Relaxed structures: MnO2

The outermost plane of O on both faces of a (001) film of MnO2 was replaced by S or Se. The film has 21 atoms in its cell. They relaxed, at the in-plane lattice that an earlier step gave it.

A (001) film of MnO2, about 10 Å thick, spin-polarized, not the ground state, relaxed in PBEsol:
21
Lattice="2.8375 0 0 -1.4187 6.6727 0 0 0 23.5614" pbc="T T F"
O 1.419 0.546 6.402
Mn 1.419 6.577 7.304
O 0 5.445 7.918
O 1.419 3.284 8.536
O 0 0.986 8.778
Mn 0 4.258 9.332
Mn 1.419 1.811 9.71
O 1.419 5.102 10.215
O 0 2.739 10.513
O 1.419 0.512 11.083
Mn 1.419 6.175 11.781
O 0 5.166 12.478
O 1.419 2.939 13.049
O 0 0.576 13.346
Mn 0 3.867 13.851
Mn 1.419 1.419 14.229
O 1.419 4.692 14.784
O 0 2.393 15.025
O 1.419 0.232 15.644
Mn 1.419 5.773 16.257
O 0 5.132 17.159

A (001) film of MnO2, about 10 Å thick, spin-polarized, not the ground state, relaxed in r2SCAN:
21
Lattice="2.8375 0 0 -1.4187 6.6727 0 0 0 23.5614" pbc="T T F"
O 1.419 0.662 6.45
Mn 1.419 6.617 7.307
O 0 5.459 7.893
O 1.419 3.282 8.521
O 0 0.958 8.812
Mn 0 4.272 9.311
Mn 1.419 1.821 9.705
O 1.419 5.108 10.203
O 0 2.752 10.507
O 1.419 0.518 11.09
Mn 1.419 6.175 11.781
O 0 5.159 12.471
O 1.419 2.926 13.055
O 0 0.569 13.358
Mn 0 3.857 13.856
Mn 1.419 1.405 14.25
O 1.419 4.72 14.75
O 0 2.396 15.04
O 1.419 0.219 15.669
Mn 1.419 5.733 16.254
O 0 5.015 17.111

A (001) film of MnO2, about 10 Å thick, with S for the outermost O, spin-polarized, relaxed in PBEsol:
21
Lattice="2.8375 0 0 -1.4187 6.6727 0 0 0 23.7493" pbc="T T F"
S 1.419 0.775 6
Mn 1.419 6.562 7.432
O 0 5.451 7.977
O 1.419 3.288 8.631
O 0 1.002 8.885
Mn 0 4.263 9.424
Mn 1.419 1.821 9.824
O 1.419 5.132 10.285
O 0 2.761 10.619
O 1.419 0.527 11.195
Mn 1.419 6.175 11.875
O 0 5.15 12.554
O 1.419 2.917 13.13
O 0 0.546 13.464
Mn 0 3.857 13.926
Mn 1.419 1.415 14.325
O 1.419 4.676 14.864
O 0 2.39 15.118
O 1.419 0.227 15.772
Mn 1.419 5.789 16.317
S 0 4.902 17.749

A (001) film of MnO2, about 10 Å thick, with S for the outermost O, spin-polarized, relaxed in r2SCAN:
21
Lattice="2.8375 0 0 -1.4187 6.6727 0 0 0 23.7493" pbc="T T F"
S 1.419 0.828 5.976
Mn 1.419 6.58 7.396
O 0 5.45 7.953
O 1.419 3.288 8.617
O 0 0.999 8.889
Mn 0 4.274 9.407
Mn 1.419 1.828 9.816
O 1.419 5.134 10.279
O 0 2.773 10.61
O 1.419 0.526 11.195
Mn 1.419 6.175 11.875
O 0 5.151 12.554
O 1.419 2.904 13.139
O 0 0.544 13.47
Mn 0 3.85 13.934
Mn 1.419 1.404 14.342
O 1.419 4.679 14.86
O 0 2.39 15.132
O 1.419 0.228 15.796
Mn 1.419 5.77 16.353
S 0 4.85 17.774

A (001) film of MnO2, about 10 Å thick, with Se for the outermost O, spin-polarized, relaxed in PBEsol:
21
Lattice="2.8375 0 0 -1.4187 6.6727 0 0 0 23.7493" pbc="T T F"
Se 1.419 0.925 5.846
Mn 1.419 6.524 7.458
O 0 5.445 7.956
O 1.419 3.287 8.63
O 0 1.002 8.887
Mn 0 4.249 9.437
Mn 1.419 1.818 9.827
O 1.419 5.138 10.276
O 0 2.767 10.623
O 1.419 0.533 11.197
Mn 1.419 6.175 11.875
O 0 5.145 12.553
O 1.419 2.91 13.127
O 0 0.539 13.473
Mn 0 3.86 13.922
Mn 1.419 1.429 14.312
O 1.419 4.676 14.862
O 0 2.391 15.12
O 1.419 0.233 15.793
Mn 1.419 5.827 16.291
Se 0 4.753 17.904

A (001) film of MnO2, about 10 Å thick, with Se for the outermost O, spin-polarized, relaxed in r2SCAN:
21
Lattice="2.8375 0 0 -1.4187 6.6727 0 0 0 23.7493" pbc="T T F"
Se 1.419 1.006 5.697
Mn 1.419 6.497 7.362
O 0 5.434 7.9
O 1.419 3.297 8.618
O 0 1.017 8.901
Mn 0 4.256 9.424
Mn 1.419 1.824 9.815
O 1.419 5.159 10.255
O 0 2.804 10.618
O 1.419 0.538 11.213
Mn 1.419 6.175 11.875
O 0 5.14 12.537
O 1.419 2.873 13.132
O 0 0.519 13.494
Mn 0 3.854 13.934
Mn 1.419 1.422 14.325
O 1.419 4.661 14.849
O 0 2.381 15.132
O 1.419 0.244 15.849
Mn 1.419 5.854 16.387
Se 0 4.672 18.052
